Orthorhombic Ni2AgPt4 from first principles

Ni2AgPt4 was modelled from Ni2AgCu4 (Imm2; itself made from Cu by substitution) by replacing Cu by Pt.

We optimised the atoms and lattice with plane-wave r2SCAN in VASP, keeping the symmetry. For comparison we relaxed it with PBEsol (VASP) and the machine-learned potential PET-OMat-S.

Computing times, on virtual CPUs of a shared Intel Xeon server
Method | k-points | One run
r2SCAN (VASP) | 13×13×13 | 13 min on 16 CPUs
PBEsol (VASP) | 13×13×13 | 4.8 min on 16 CPUs
PET-OMat-S | n/a | under 1 s on 1 CPU
One run is the wall time to compute the 7-atom cell from scratch, at fixed geometry with those k-points, plus any analysis of its bands, orbitals and charges, which differs between methods.

r2SCAN tends to overstate a metal's moments. The density of states is a broadened average over interpolated bands, and can be 20% or more from the value at the Fermi level itself. The spins were started parallel, and another order may lie lower.

data_Ni2AgPt4
_symmetry_space_group_name_H-M 'Imm2'
_symmetry_Int_Tables_number 44
_cell_length_a 2.739
_cell_length_b 3.794
_cell_length_c 19.538
_cell_angle_alpha 90
_cell_angle_beta 90
_cell_angle_gamma 90
loop_
_atom_site_label
_atom_site_fract_x
_atom_site_fract_y
_atom_site_fract_z
Ni1 0 0 0.1442
Ni2 0 0 0.8485
Pt1 0 0 0.0035
Pt2 0 0 0.5774
Pt3 0 0 0.7131
Pt4 0 0 0.2875
Ag1 0 0 0.4258

At 0 K, PET-OMat-S finds no imaginary vibration in a supercell of 56 atoms.

Property | r2SCAN | PBEsol | PET-OMat-S
Formation energy (eV/atom) | −0.007 | 0.030 | 0.010
Spin moment per atom (μB) | 0.43 | 0.34 | n/a
Volume per atom (Å³) | 14.50 | 14.07 | 14.67
Bulk modulus (GPa) | n/a | n/a | 186
Density of states at E_F (states/eV per atom) | 0.82 | 1.49 | n/a

It has no band gap in r2SCAN, and the states at the Fermi level are mainly Pt d and Ni d.